Relaxed structures: MoSnSi

The amount of Al in MoSnSi was varied, by putting it in place of one Sn atom in cells of 27 and 18 atoms. In each cell the atoms and the lattice relaxed.

Al substituting for Sn in MoSnSi (P3212), 11.1% Al, relaxed in PBEsol:
27
Lattice="0 8.5006 0 7.3285 4.2503 0.0065 -2.4491 -4.2503 -6.9349" pbc="T T T"
Sn -1.205 0.674 -6.896
Si 3.715 3.515 -6.922
Mo 3.654 6.407 -6.927
Sn -1.248 4.925 -4.661
Sn 1.193 0.693 -4.621
Mo 3.686 2.141 -4.612
Mo -1.184 2.156 -4.61
Si 1.16 3.515 -4.628
Sn 3.631 4.95 -4.589
Mo 1.221 6.407 -4.623
Si 3.599 7.763 -4.606
Si -1.214 -0.789 -4.534
Si -0.002 1.363 -2.311
Sn 2.443 2.875 -2.31
Mo 4.942 4.188 -2.325
Mo -0.002 4.278 -2.311
Si 2.296 5.8 -2.304
Al -0.002 7.117 -2.311
Sn 4.881 7.125 -2.305
Mo 2.383 8.439 -2.29
Si 5.029 10.051 -2.311
Si 1.21 7.711 -0.088
Mo 1.18 2.156 -0.012
Si 3.725 3.513 -0.01
Sn 6.132 4.943 0.005
Mo 3.638 6.391 -0.003
Sn 3.694 9.2 -0.026

Al substituting for Sn in MoSnSi (P3212), 16.7% Al, relaxed in PBEsol:
18
Lattice="2.4367 -4.2471 0.004 2.4367 4.2471 0.004 0.0228 0 13.8001" pbc="T T T"
Mo 3.616 -2.101 0.029
Si 1.263 -0.749 0.026
Sn 3.672 0.679 0.056
Mo 1.219 -2.083 2.347
Sn 1.19 0.695 2.34
Si 3.654 -0.767 2.427
Si 2.444 -2.726 4.604
Mo 2.444 -0.034 4.604
Al 2.444 2.879 4.604
Si 1.234 -0.767 6.781
Mo 3.67 -2.083 6.861
Sn 3.699 0.695 6.868
Mo 1.272 -2.101 9.179
Si 3.626 -0.749 9.182
Sn 1.217 0.679 9.152
Si 2.456 -2.784 11.504
Mo 2.456 -0.031 11.504
Sn 2.456 2.857 11.504
